Relaxed structures from a DFT study of Ti on Al's site in AlSb (F-43m)

They can include metastable forms and reference structures, such as a clean host or a free molecule. Learned potentials proposed many of the starting structures, and made any amorphous part.

A periodic cell (Al26Sb27Ti, charge +1), relaxed in r2SCAN+rVV10:
54
Lattice="9.2372 0 -9.2372 0 9.2372 -9.2372 9.2372 9.2372 0" pbc="T T T"
Sb 10.751 10.776 -16.969
Sb 13.841 13.841 -16.923
Sb 16.872 16.891 -16.868
Al 12.324 9.242 -15.389
Sb 10.78 7.711 -13.851
Sb 13.854 10.798 -13.859
Sb 10.79 13.841 -13.873
Sb 13.851 16.921 -13.853
Sb 7.703 10.785 -13.842
Sb 16.924 13.845 -13.841
Al 6.169 6.167 -12.304
Al 9.239 9.239 -12.309
Al 15.384 9.244 -12.327
Al 12.31 12.312 -12.309
Sb 10.782 4.637 -10.78
Sb 7.701 7.709 -10.769
Sb 13.854 7.71 -10.778
Sb 4.637 10.786 -10.774
Sb 10.773 10.78 -10.77
Sb 16.949 10.795 -10.758
Sb 13.87 13.843 -10.787
Sb 7.706 13.86 -10.77
Sb 10.847 16.889 -10.833
Al 6.149 3.096 -9.205
Al 3.12 6.131 -9.209
Al 9.236 6.162 -9.239
Al 6.166 9.242 -9.231
Al 12.31 9.237 -9.238
Al 9.236 12.312 -9.235
Ti 9.225 18.37 -9.249
Sb 7.696 4.638 -7.692
Sb 4.628 7.709 -7.69
Sb 10.768 7.704 -7.705
Sb 7.706 10.779 -7.694
Sb 13.839 10.784 -7.699
Sb 10.768 13.858 -7.702
Al 3.077 3.095 -6.157
Al 9.216 3.089 -6.155
Al 12.306 6.165 -6.17
Al 9.238 9.235 -6.16
Al 6.166 12.313 -6.163
Al 6.125 0.045 -6.124
Al 0.022 6.133 -6.119
Al 6.155 6.165 -6.145
Sb 4.616 4.626 -4.615
Sb 7.698 7.709 -4.616
Sb 10.772 10.785 -4.632
Al 3.11 0.048 -3.107
Al 0.027 3.096 -3.086
Al 6.162 3.096 -3.079
Al 9.225 6.13 -3.114
Al 3.086 6.169 -3.084
Al 3.086 3.091 -0.027
Al 6.123 6.131 -0.019

A periodic cell (Al26Sb27Ti, charge -1, atomic moments summing to 1.5 μB), relaxed in r2SCAN+rVV10:
54
Lattice="9.2372 0 -9.2372 0 9.2372 -9.2372 9.2372 9.2372 0" pbc="T T T"
Al 12.313 12.319 -18.459
Al 15.389 15.386 -18.454
Sb 10.804 10.815 -16.91
Sb 13.849 13.85 -16.94
Sb 16.896 16.89 -16.895
Al 12.318 9.272 -15.394
Al 9.254 12.318 -15.4
Al 15.394 12.322 -15.391
Al 12.32 15.387 -15.392
Al 18.457 15.386 -15.39
Al 15.393 18.453 -15.393
Sb 10.779 7.703 -13.872
Sb 7.693 10.783 -13.867
Sb 13.858 10.787 -13.853
Sb 10.772 13.849 -13.864
Sb 13.855 16.937 -13.856
Sb 16.94 13.854 -13.849
Al 12.316 6.175 -12.315
Al 9.236 9.238 -12.329
Al 15.397 9.269 -12.315
Al 6.162 12.317 -12.313
Al 12.32 12.323 -12.319
Al 18.458 12.32 -12.314
Al 9.259 15.384 -12.323
Al 15.391 15.389 -12.318
Al 12.318 18.453 -12.316
Sb 10.783 4.624 -10.785
Sb 7.693 7.702 -10.78
Sb 13.87 7.703 -10.777
Sb 4.608 10.784 -10.782
Sb 10.782 10.773 -10.781
Sb 16.907 10.819 -10.802
Sb 7.7 13.863 -10.774
Sb 13.859 13.855 -10.769
Sb 10.815 16.888 -10.814
Al 15.396 12.321 -9.252
Al 12.32 15.386 -9.251
Al 9.236 6.152 -9.239
Al 6.146 9.239 -9.237
Al 12.327 9.236 -9.233
Al 9.24 12.316 -9.234
Ti 9.234 18.442 -9.24
Sb 7.69 4.623 -7.691
Sb 4.604 7.704 -7.695
Sb 10.777 7.697 -7.693
Sb 7.697 10.773 -7.69
Sb 13.866 10.783 -7.692
Sb 10.782 13.858 -7.689
Al 3.082 3.076 -6.152
Al 6.159 6.173 -6.159
Al 9.24 9.236 -6.143
Sb 4.621 4.631 -4.615
Sb 7.697 7.7 -4.603
Sb 10.78 10.782 -4.605

A periodic cell (Al26Sb27Ti, charge -3), relaxed in r2SCAN+rVV10:
54
Lattice="9.2372 0 -9.2372 0 9.2372 -9.2372 9.2372 9.2372 0" pbc="T T T"
Al 12.349 12.337 -18.438
Sb 17.054 16.949 -16.958
Sb 13.896 13.912 -16.946
Sb 10.854 10.867 -16.838
Al 15.373 12.308 -15.399
Al 12.337 15.397 -15.384
Al 15.443 18.397 -15.442
Sb 10.765 7.663 -13.873
Sb 7.684 10.775 -13.873
Sb 10.784 13.878 -13.852
Sb 16.905 13.859 -13.851
Sb 13.842 16.993 -13.858
Sb 13.859 10.75 -13.845
Al 12.317 6.151 -12.302
Al 9.229 9.223 -12.344
Al 12.317 12.311 -12.331
Al 9.246 15.367 -12.306
Al 15.346 15.394 -12.338
Al 12.219 18.386 -12.291
Sb 10.772 4.598 -10.78
Sb 7.678 7.69 -10.79
Sb 13.885 7.687 -10.766
Sb 4.55 10.756 -10.796
Sb 10.778 10.755 -10.784
Sb 16.936 10.778 -10.82
Sb 7.674 13.812 -10.803
Sb 13.809 13.89 -10.776
Sb 10.597 16.989 -10.732
Al 6.105 9.218 -9.259
Al 15.372 12.301 -9.325
Al 12.193 15.41 -9.322
Ti 9.269 0.143 -9.172
Al 9.222 6.136 -9.247
Al 12.338 9.227 -9.235
Al 9.222 12.295 -9.249
Al 6.251 15.415 -9.209
Sb 7.67 4.592 -7.725
Sb 4.56 7.662 -7.741
Sb 10.774 7.682 -7.707
Sb 7.667 10.752 -7.713
Sb 13.899 10.765 -7.705
Sb 10.785 13.809 -7.704
Al 6.128 6.138 -6.207
Al 3.081 9.22 -6.159
Al 9.218 9.214 -6.159
Al 12.33 12.272 -6.177
Al 9.216 15.328 -6.182
Al 9.232 3.107 -6.137
Sb 4.603 4.606 -4.63
Sb 7.68 7.654 -4.637
Sb 10.77 10.768 -4.637
Al 6.118 3.027 -3.092
Al 6.181 9.233 -3.09
Al 9.217 12.305 -3.11

A periodic cell (Al26Sb27Ti, charge -3, atomic moments summing to 1.6 μB), relaxed in r2SCAN+rVV10:
54
Lattice="9.2372 0 -9.2372 0 9.2372 -9.2372 9.2372 9.2372 0" pbc="T T T"
Al 12.343 12.341 -18.451
Sb 16.997 16.944 -16.99
Sb 13.872 13.88 -16.929
Sb 10.904 10.903 -16.799
Al 9.25 12.34 -15.366
Al 15.375 12.304 -15.381
Al 12.322 15.385 -15.391
Al 18.435 15.387 -15.421
Al 15.435 18.402 -15.432
Sb 10.77 7.682 -13.865
Sb 7.693 10.772 -13.872
Sb 13.853 10.755 -13.857
Sb 16.924 13.868 -13.863
Sb 13.851 16.957 -13.857
Sb 10.782 13.879 -13.845
Al 12.316 6.16 -12.304
Al 9.242 9.227 -12.328
Al 15.406 9.252 -12.316
Al 6.144 12.284 -12.321
Al 12.327 12.305 -12.34
Al 18.429 12.311 -12.324
Al 9.258 15.389 -12.295
Al 15.381 15.387 -12.325
Al 12.266 18.404 -12.284
Sb 10.775 4.61 -10.786
Sb 7.691 7.706 -10.779
Sb 13.887 7.692 -10.775
Sb 4.586 10.769 -10.781
Sb 10.786 10.779 -10.784
Sb 16.901 10.793 -10.816
Sb 7.683 13.845 -10.788
Sb 13.839 13.869 -10.784
Sb 10.695 16.944 -10.736
Al 15.388 12.312 -9.29
Al 12.266 15.393 -9.287
Ti 9.312 0.168 -9.162
Al 9.239 6.146 -9.24
Al 6.135 9.226 -9.234
Al 12.341 9.229 -9.246
Al 9.234 12.305 -9.239
Al 6.198 15.398 -9.2
Sb 7.689 4.611 -7.707
Sb 4.589 7.683 -7.713
Sb 10.781 7.711 -7.7
Sb 7.683 10.777 -7.694
Sb 13.884 10.774 -7.698
Sb 10.782 13.844 -7.688
Al 6.158 6.158 -6.177
Al 12.326 12.289 -6.156
Al 3.08 9.218 -6.149
Al 9.226 9.226 -6.145
Sb 4.619 4.628 -4.622
Sb 7.692 7.687 -4.606
Sb 10.773 10.777 -4.604

A periodic cell (Al26Sb27Ti, atomic moments summing to 0.9 μB), relaxed in r2SCAN+rVV10:
54
Lattice="9.2372 0 -9.2372 0 9.2372 -9.2372 9.2372 9.2372 0" pbc="T T T"
Sb 10.772 10.762 -16.943
Sb 13.839 13.84 -16.933
Sb 16.863 16.886 -16.862
Al 9.241 6.144 -15.366
Al 12.321 9.263 -15.392
Sb 10.781 7.713 -13.86
Sb 7.703 10.789 -13.851
Sb 13.853 10.794 -13.859
Sb 10.78 13.841 -13.872
Sb 13.854 16.936 -13.856
Sb 16.932 13.843 -13.842
Al 9.24 3.083 -12.306
Al 6.164 6.164 -12.311
Al 12.319 6.175 -12.319
Al 9.24 9.24 -12.315
Al 15.386 9.263 -12.325
Al 12.316 12.315 -12.316
Sb 10.782 4.634 -10.781
Sb 7.702 7.707 -10.77
Sb 13.86 7.712 -10.781
Sb 4.628 10.79 -10.775
Sb 10.78 10.78 -10.774
Sb 16.927 10.779 -10.78
Sb 13.871 13.844 -10.78
Sb 7.706 13.866 -10.769
Sb 10.855 16.885 -10.844
Ti 9.225 18.357 -9.251
Al 6.165 3.082 -9.228
Al 12.304 3.075 -9.241
Al 3.111 6.142 -9.228
Al 15.366 6.14 -9.24
Al 9.239 6.16 -9.234
Al 6.159 9.241 -9.234
Al 12.318 9.238 -9.235
Al 9.238 12.313 -9.235
Sb 7.694 4.633 -7.689
Sb 4.619 7.712 -7.69
Sb 10.774 7.708 -7.695
Sb 7.7 10.779 -7.692
Sb 13.847 10.79 -7.697
Sb 10.769 13.868 -7.703
Al 3.075 3.097 -6.158
Al 9.239 3.076 -6.171
Al 6.158 6.173 -6.151
Al 12.312 6.16 -6.162
Al 9.236 9.238 -6.151
Al 6.159 12.315 -6.158
Al 6.134 0.024 -6.133
Sb 4.62 4.632 -4.615
Sb 7.696 7.709 -4.608
Sb 10.774 10.791 -4.622
Al 3.105 0.024 -3.102
Al 6.165 3.094 -3.076
Al 9.24 6.14 -3.104

A periodic cell (Al26Sb27Ti, charge -1, atomic moments summing to 1.5 μB), relaxed in r2SCAN+rVV10:
54
Lattice="9.2372 0 -9.2372 0 9.2372 -9.2372 9.2372 9.2372 0" pbc="T T T"
Al 12.221 12.221 -18.415
Al 15.365 15.359 -18.316
Sb 10.527 10.585 -17.191
Sb 16.988 17.002 -16.967
Sb 13.797 13.778 -16.915
Al 12.206 9.342 -15.514
Al 9.302 12.224 -15.499
Al 9.22 6.181 -15.396
Al 6.18 9.234 -15.391
Al 15.406 12.322 -15.362
Al 12.338 15.389 -15.376
Sb 10.796 7.737 -13.868
Sb 13.822 10.759 -13.895
Sb 10.796 13.783 -13.916
Sb 7.719 10.811 -13.849
Sb 16.955 13.855 -13.827
Sb 13.875 16.935 -13.838
Al 9.247 3.071 -12.261
Al 6.183 6.163 -12.296
Al 12.348 6.215 -12.304
Al 3.093 9.239 -12.291
Al 9.252 9.254 -12.315
Al 15.456 9.45 -12.26
Al 12.352 12.322 -12.313
Al 6.188 12.363 -12.298
Al 9.407 15.371 -12.341
Sb 10.823 4.648 -10.76
Sb 7.723 7.715 -10.759
Sb 4.641 10.816 -10.758
Sb 10.802 10.788 -10.763
Sb 13.885 13.855 -10.762
Sb 13.934 7.741 -10.738
Sb 7.745 13.914 -10.733
Sb 10.753 17.015 -10.713
Sb 17.152 10.733 -10.559
Al 3.087 6.184 -9.255
Al 6.211 3.072 -9.232
Al 9.26 6.163 -9.222
Al 6.173 9.255 -9.227
Al 12.358 9.27 -9.197
Al 9.285 12.335 -9.196
Sb 7.72 4.648 -7.66
Sb 4.62 7.739 -7.682
Sb 10.803 7.711 -7.677
Sb 7.721 10.79 -7.675
Sb 13.882 10.818 -7.661
Sb 10.808 13.892 -7.672
Al 3.109 3.124 -6.131
Al 6.183 6.216 -6.131
Al 9.288 9.272 -6.12
Sb 4.651 4.669 -4.594
Sb 10.819 10.819 -4.59
Sb 7.746 7.746 -4.544
Ti 7.888 7.855 -1.354

A periodic cell (Al63Sb64Ti, charge +1), relaxed in r2SCAN+rVV10:
128
Lattice="-12.3163 0 12.3163 0 12.3163 12.3163 -12.3163 12.3163 0" pbc="T T T"
Al -3.097 3.092 0.029
Al -6.154 6.155 0.01
Al -9.21 9.209 0.019
Al -3.108 0.017 3.107
Al -6.164 3.09 3.09
Al -0.024 3.089 3.095
Al -9.235 6.161 3.083
Al -3.084 6.167 3.088
Al -12.302 9.21 3.106
Al -9.222 12.293 3.094
Sb -4.62 4.627 4.624
Sb -7.695 7.704 4.615
Sb -10.783 10.779 4.627
Sb -13.862 13.855 4.629
Al -6.157 0.007 6.159
Al -9.23 3.09 6.152
Al -3.086 3.086 6.164
Al -12.309 6.153 6.161
Al -6.155 6.171 6.159
Al -0.005 6.154 6.156
Al -15.4 9.233 6.168
Al -9.231 9.239 6.157
Al -12.321 12.316 6.168
Al -9.241 15.389 6.16
Sb -7.69 4.626 7.692
Sb -10.773 7.7 7.692
Sb -4.609 7.704 7.699
Sb -13.857 10.771 7.7
Sb -7.693 10.781 7.693
Sb -16.931 13.854 7.699
Sb -10.776 13.852 7.7
Sb -13.853 16.932 7.699
Al -9.212 0.017 9.21
Al -12.291 3.091 9.22
Al -6.15 3.087 9.229
Al -15.392 6.154 9.242
Al -9.229 6.164 9.228
Al -3.078 6.156 9.234
Al -18.466 9.236 9.236
Al -12.312 9.236 9.234
Al -6.156 9.238 9.23
Al -0.014 9.21 9.213
Al -15.393 12.314 9.237
Al -9.234 12.315 9.236
Al -3.097 12.299 9.221
Al -12.315 15.392 9.239
Al -6.165 15.392 9.242
Al -9.235 18.463 9.238
Sb -10.774 4.628 10.774
Sb -13.851 7.697 10.772
Sb -7.693 7.7 10.772
Sb -16.929 10.774 10.775
Sb -10.768 10.771 10.771
Sb -4.626 10.779 10.781
Sb -20 13.854 10.768
Sb -13.851 13.85 10.775
Sb -7.702 13.855 10.78
Sb -16.927 16.932 10.775
Sb -10.776 16.929 10.779
Sb -13.855 20.008 10.778
Al -9.221 3.089 12.288
Al -12.316 6.163 12.316
Al -6.159 6.152 12.305
Al -15.389 9.236 12.313
Al -9.233 9.234 12.314
Al -3.106 9.211 12.301
Al -18.465 12.314 12.31
Al -12.31 12.31 12.31
Al -6.168 12.316 12.321
Al -15.39 15.39 12.313
Al -9.238 15.393 12.32
Al -12.317 18.465 12.315
Ti -12.318 24.604 12.316
Sb -13.857 4.628 13.86
Sb -16.93 7.701 13.855
Sb -10.771 7.695 13.853
Sb -20.003 10.778 13.852
Sb -13.848 10.773 13.851
Sb -7.699 10.773 13.858
Sb -16.93 13.85 13.85
Sb -10.775 13.849 13.853
Sb -23.091 13.858 13.856
Sb -4.633 13.856 13.864
Sb -20.013 16.929 13.852
Sb -13.855 16.929 13.854
Sb -7.701 16.936 13.858
Sb -16.945 20.002 13.866
Sb -10.78 20.006 13.854
Sb -13.881 23.072 13.881
Al -9.239 6.151 15.389
Al -18.467 9.238 15.398
Al -12.311 9.236 15.392
Al -6.167 9.232 15.397
Al -15.387 12.313 15.389
Al -9.235 12.316 15.395
Al -18.468 15.39 15.386
Al -12.313 15.392 15.39
Al -15.396 18.463 15.394
Sb -13.85 7.701 16.935
Sb -16.927 10.779 16.932
Sb -10.772 10.774 16.931
Sb -20.012 13.861 16.931
Sb -13.85 13.853 16.929
Sb -7.699 13.856 16.936
Sb -23.091 16.93 16.935
Sb -16.937 16.927 16.933
Sb -10.778 16.935 16.93
Sb -20.015 19.998 16.933
Sb -13.869 20.003 16.945
Sb -16.944 23.081 16.942
Al -15.392 9.239 18.473
Al -9.233 9.234 18.466
Al -18.47 12.314 18.469
Al -12.312 12.314 18.464
Al -15.39 15.391 18.465
Al -18.473 18.466 18.473
Sb -13.85 10.78 20.01
Sb -16.935 13.867 20.011
Sb -10.771 13.855 20.001
Sb -20.013 16.927 20.009
Sb -13.86 16.929 20.014
Sb -23.079 20.004 20.006
Sb -16.935 20 20.017
Sb -20.006 23.083 20.008
Sb -13.86 13.863 23.092
Sb -16.935 16.929 23.093
Sb -20.004 20.004 23.084
Sb -23.068 23.072 23.073

A periodic cell (Al63Sb64Ti, charge -1, atomic moments summing to 1.5 μB), relaxed in r2SCAN+rVV10:
128
Lattice="-12.3163 0 12.3163 0 12.3163 12.3163 -12.3163 12.3163 0" pbc="T T T"
Al -6.161 6.159 0
Al -6.154 3.078 3.079
Al -9.239 6.159 3.082
Sb -4.617 4.628 4.617
Sb -7.698 7.706 4.619
Sb -10.78 10.779 4.606
Sb -13.86 13.858 4.611
Al -12.32 12.317 6.146
Al -9.238 3.076 6.166
Al -3.079 3.079 6.153
Al -12.318 6.159 6.158
Al -6.157 6.167 6.159
Al -9.243 9.249 6.151
Sb -7.699 4.628 7.699
Sb -10.775 7.702 7.692
Sb -4.617 7.707 7.699
Sb -13.861 10.777 7.689
Sb -7.697 10.782 7.693
Sb -16.94 13.856 7.692
Sb -10.78 13.857 7.691
Sb -13.857 16.939 7.693
Al -6.162 3.079 9.236
Al -15.393 6.157 9.242
Al -9.242 6.164 9.242
Al -3.076 6.163 9.239
Al -12.319 9.241 9.23
Al -6.154 9.251 9.242
Al -15.401 12.315 9.231
Al -9.235 12.324 9.233
Al -12.317 15.398 9.233
Al -6.154 15.396 9.24
Al -9.238 18.463 9.239
Sb -10.775 4.614 10.771
Sb -13.851 7.702 10.779
Sb -7.695 7.705 10.775
Sb -16.943 10.778 10.771
Sb -10.777 10.782 10.77
Sb -4.608 10.78 10.78
Sb -20.02 13.858 10.77
Sb -13.859 13.856 10.771
Sb -7.693 13.855 10.781
Sb -16.937 16.939 10.774
Sb -10.78 16.928 10.785
Sb -13.854 20.014 10.777
Al -12.317 6.149 12.314
Al -6.157 6.162 12.317
Al -15.401 9.24 12.312
Al -9.236 9.243 12.316
Al -18.486 12.318 12.312
Al -12.319 12.317 12.313
Al -6.147 12.318 12.32
Al -21.549 15.401 12.331
Al -15.398 15.397 12.314
Al -9.236 15.391 12.321
Al -12.313 18.48 12.32
Al -15.399 21.543 12.337
Ti -12.316 24.624 12.315
Sb -10.782 7.702 13.849
Sb -20.007 16.947 13.847
Sb -13.86 4.614 13.855
Sb -16.94 7.703 13.856
Sb -20.026 10.779 13.852
Sb -13.862 10.782 13.855
Sb -7.691 10.778 13.857
Sb -10.777 13.848 13.861
Sb -23.059 13.898 13.888
Sb -16.941 13.857 13.85
Sb -4.611 13.855 13.863
Sb -13.849 16.928 13.853
Sb -7.697 16.935 13.86
Sb -16.939 20.001 13.857
Sb -10.774 20.016 13.862
Sb -13.895 23.047 13.897
Al -15.391 6.163 15.389
Al -9.242 6.158 15.388
Al -18.482 9.248 15.388
Al -12.316 9.242 15.395
Al -21.552 12.342 15.396
Al -15.4 12.324 15.397
Al -9.233 12.311 15.401
Al -24.615 15.402 15.398
Al -18.48 15.398 15.39
Al -12.315 15.392 15.401
Al -15.395 18.464 15.394
Al -18.474 21.546 15.396
Al -12.339 21.542 15.403
Al -15.4 24.606 15.403
Sb -13.858 7.704 16.936
Sb -16.94 10.782 16.934
Sb -10.776 10.775 16.942
Sb -20.007 13.858 16.94
Sb -13.855 13.855 16.941
Sb -7.695 13.857 16.938
Sb -23.099 16.948 16.94
Sb -16.935 16.924 16.933
Sb -10.775 16.933 16.941
Sb -20.017 20.006 16.931
Sb -13.86 19.998 16.942
Sb -16.946 23.088 16.943
Al -12.315 6.163 18.473
Al -15.391 9.251 18.478
Al -18.476 12.325 18.472
Al -12.314 12.317 18.486
Al -21.558 15.398 18.467
Al -15.395 15.397 18.48
Al -18.477 18.465 18.472
Al -21.551 21.545 18.475
Al -15.401 21.545 18.473
Al -18.477 24.624 18.474
Sb -13.853 10.778 20.025
Sb -16.944 13.854 20.006
Sb -10.772 13.855 20.023
Sb -20.016 16.924 20.014
Sb -13.853 16.947 20.007
Sb -23.09 20 20.009
Sb -16.936 20.003 20.014
Sb -20.005 23.087 20.005
Al -12.337 15.4 21.548
Al -24.611 21.543 21.549
Al -21.547 24.605 21.549
Al -15.397 12.341 21.552
Al -18.477 21.544 21.551
Sb -13.892 13.896 23.06
Sb -16.945 16.946 23.098
Sb -20.009 19.999 23.091
Sb -23.051 23.046 23.054
Al -15.403 15.4 24.615
Al -21.548 21.54 24.613

A periodic cell (Al63Sb64Ti, atomic moments summing to 0.9 μB), relaxed in r2SCAN+rVV10:
128
Lattice="-12.3163 0 12.3163 0 12.3163 12.3163 -12.3163 12.3163 0" pbc="T T T"
Al -3.079 3.076 0.01
Al -6.149 6.152 0.004
Al -6.163 3.085 3.086
Al -0.008 3.081 3.08
Al -9.239 6.167 3.082
Al -9.232 12.31 3.08
Sb -4.62 4.629 4.62
Sb -7.697 7.71 4.619
Sb -10.79 10.781 4.609
Sb -13.866 13.854 4.614
Al -9.239 15.39 6.149
Al -6.158 -0.001 6.157
Al -9.236 3.084 6.162
Al -3.081 3.083 6.155
Al -12.315 6.157 6.165
Al -6.158 6.17 6.159
Al -15.397 9.235 6.165
Al -9.244 9.249 6.15
Al -12.321 12.32 6.155
Al -6.164 12.312 6.152
Sb -7.697 4.63 7.696
Sb -10.779 7.709 7.695
Sb -4.618 7.71 7.699
Sb -13.858 10.784 7.696
Sb -7.705 10.782 7.696
Sb -16.935 13.859 7.691
Sb -10.782 13.861 7.693
Sb -13.859 16.94 7.693
Al -12.313 3.08 9.236
Al -6.155 3.084 9.229
Al -15.392 6.153 9.245
Al -9.239 6.168 9.233
Al -3.077 6.167 9.235
Al -18.464 9.233 9.236
Al -12.318 9.245 9.236
Al -6.16 9.247 9.237
Al -21.529 12.308 9.219
Al -15.395 12.324 9.234
Al -9.239 12.327 9.236
Al -3.093 12.317 9.228
Al -12.317 15.402 9.233
Al -6.157 15.394 9.237
Al -12.308 21.53 9.223
Sb -10.779 4.63 10.773
Sb -13.857 7.705 10.777
Sb -7.7 7.706 10.776
Sb -16.931 10.782 10.773
Sb -10.778 10.787 10.774
Sb -4.624 10.782 10.782
Sb -20.007 13.857 10.767
Sb -13.855 13.864 10.773
Sb -7.699 13.863 10.78
Sb -16.935 16.941 10.77
Sb -10.774 16.937 10.772
Sb -13.855 20.015 10.781
Al -9.241 3.076 12.305
Al -12.317 6.167 12.316
Al -6.167 6.153 12.311
Al -21.529 9.216 12.313
Al -15.394 9.246 12.317
Al -9.239 9.246 12.315
Al -3.102 9.218 12.32
Al -18.47 12.32 12.311
Al -12.316 12.326 12.316
Al -6.162 12.321 12.321
Al -15.396 15.402 12.312
Al -9.238 15.402 12.318
Al -12.316 18.47 12.317
Ti -12.318 24.592 12.313
Sb -20.007 10.779 13.849
Sb -16.931 13.86 13.85
Sb -20.022 16.927 13.844
Sb -13.858 4.632 13.858
Sb -16.933 7.705 13.856
Sb -10.777 7.705 13.855
Sb -13.854 10.787 13.857
Sb -7.703 10.784 13.859
Sb -23.084 13.862 13.869
Sb -10.778 13.865 13.858
Sb -4.626 13.857 13.867
Sb -13.86 16.936 13.857
Sb -7.699 16.941 13.861
Sb -16.951 20 13.862
Sb -10.777 20.014 13.852
Sb -13.896 23.055 13.893
Al -15.395 6.17 15.4
Al -9.243 6.152 15.387
Al -18.471 9.246 15.397
Al -12.315 9.246 15.396
Al -6.17 9.234 15.395
Al -15.392 12.327 15.398
Al -9.239 12.324 15.398
Al -3.102 12.308 15.413
Al -18.477 15.394 15.387
Al -12.317 15.402 15.399
Al -15.403 18.466 15.4
Al -12.324 21.53 15.41
Sb -13.853 7.709 16.938
Sb -16.927 10.782 16.936
Sb -10.777 10.786 16.936
Sb -20.012 13.853 16.927
Sb -13.851 13.862 16.941
Sb -7.698 13.859 16.941
Sb -23.098 16.932 16.931
Sb -16.942 16.925 16.937
Sb -10.774 16.941 16.939
Sb -20.022 20.005 16.931
Sb -13.866 20 16.947
Sb -16.948 23.08 16.944
Al -12.317 6.156 18.468
Al -15.387 9.248 18.483
Al -9.238 9.237 18.467
Al -12.312 12.322 18.481
Al -15.396 15.395 18.478
Al -18.477 18.472 18.472
Sb -13.844 10.782 20.026
Sb -16.948 13.853 20.003
Sb -10.767 13.855 20.02
Sb -20.012 16.924 20.004
Sb -13.853 16.933 20.017
Sb -23.083 20.001 20.002
Sb -16.931 20.001 20.015
Sb -20 23.081 20.003
Al -21.545 18.466 21.547
Sb -13.872 13.862 23.078
Sb -16.93 16.925 23.101
Sb -19.998 19.999 23.086
Sb -23.051 23.053 23.056

A periodic cell (Al26Sb27Ti, charge +1), relaxed in HSE06:
54
Lattice="9.2372 0 -9.2372 0 9.2372 -9.2372 9.2372 9.2372 0" pbc="T T T"
Sb 10.745 10.765 -16.974
Sb 13.845 13.844 -16.934
Sb 16.886 16.903 -16.884
Sb 13.854 10.786 -13.857
Sb 10.777 13.843 -13.868
Sb 13.855 16.932 -13.857
Sb 10.778 7.713 -13.847
Sb 7.705 10.785 -13.84
Sb 16.933 13.849 -13.844
Al 6.164 6.162 -12.306
Al 9.238 9.239 -12.304
Al 12.314 12.314 -12.314
Sb 10.776 4.641 -10.775
Sb 7.699 7.701 -10.776
Sb 13.848 7.712 -10.776
Sb 4.638 10.784 -10.768
Sb 10.78 10.784 -10.779
Sb 16.956 10.783 -10.75
Sb 13.866 13.845 -10.776
Sb 7.705 13.853 -10.769
Sb 10.831 16.903 -10.819
Al 6.154 3.09 -9.2
Al 3.113 6.138 -9.202
Al 9.236 6.17 -9.235
Al 6.171 9.237 -9.234
Al 12.304 9.238 -9.237
Al 9.239 12.306 -9.236
Ti 9.225 18.377 -9.247
Sb 7.7 4.638 -7.694
Sb 4.629 7.713 -7.692
Sb 10.778 7.7 -7.696
Sb 7.696 10.784 -7.694
Sb 13.837 10.783 -7.701
Sb 10.772 13.854 -7.701
Al 3.078 3.091 -6.154
Al 9.212 3.083 -6.161
Al 6.157 6.166 -6.15
Al 12.309 6.158 -6.165
Al 3.081 9.237 -6.155
Al 9.236 9.237 -6.169
Al 6.161 12.315 -6.159
Al 6.133 0.053 -6.131
Al 0.03 6.139 -6.125
Sb 4.62 4.627 -4.618
Sb 7.701 7.711 -4.621
Sb 10.771 10.781 -4.632
Al 3.107 0.052 -3.1
Al 0.031 3.091 -3.081
Al 6.16 3.092 -3.079
Al 9.216 6.135 -3.107
Al 3.085 6.166 -3.083
Al 6.152 9.237 -3.084
Al 3.079 3.086 -0.031
Al 6.128 6.137 -0.028

A periodic cell (Al26Sb27Ti, net moment 1 μB), relaxed in HSE06:
54
Lattice="9.2372 0 -9.2372 0 9.2372 -9.2372 9.2372 9.2372 0" pbc="T T T"
Sb 10.783 10.779 -16.949
Sb 13.84 13.843 -16.937
Sb 16.851 16.884 -16.876
Al 9.239 6.151 -15.376
Al 12.314 9.26 -15.398
Al 15.394 12.32 -15.394
Sb 10.78 7.709 -13.855
Sb 7.7 10.789 -13.85
Sb 13.853 10.782 -13.858
Sb 10.772 13.845 -13.867
Sb 13.857 16.935 -13.856
Sb 16.939 13.85 -13.845
Al 9.238 3.079 -12.306
Al 6.162 6.158 -12.311
Al 12.314 6.165 -12.312
Al 9.237 9.242 -12.315
Al 15.389 9.26 -12.317
Al 12.318 12.319 -12.316
Sb 10.774 4.625 -10.773
Sb 7.698 7.703 -10.776
Sb 13.853 7.709 -10.777
Sb 4.627 10.791 -10.776
Sb 10.778 10.783 -10.776
Sb 16.918 10.793 -10.775
Sb 13.869 13.846 -10.774
Sb 7.704 13.867 -10.771
Sb 10.866 16.886 -10.831
Al 6.161 3.084 -9.231
Al 12.31 3.078 -9.239
Al 3.115 6.14 -9.228
Al 15.362 6.137 -9.24
Al 9.237 6.163 -9.235
Al 6.159 9.241 -9.237
Al 12.317 9.243 -9.232
Al 9.239 12.318 -9.234
Ti 9.225 18.366 -9.249
Sb 7.703 4.624 -7.696
Sb 4.623 7.709 -7.69
Sb 10.779 7.702 -7.695
Sb 7.697 10.783 -7.695
Sb 13.851 10.791 -7.694
Sb 10.774 13.869 -7.699
Al 3.075 3.092 -6.157
Al 9.241 3.07 -6.17
Al 6.165 6.165 -6.156
Al 12.314 6.155 -6.159
Al 9.24 9.241 -6.157
Al 6.137 0.022 -6.135
Sb 4.619 4.631 -4.617
Sb 7.698 7.71 -4.613
Sb 10.775 10.788 -4.619
Al 3.105 0.022 -3.099
Al 6.164 3.094 -3.076
Al 9.242 6.149 -3.095
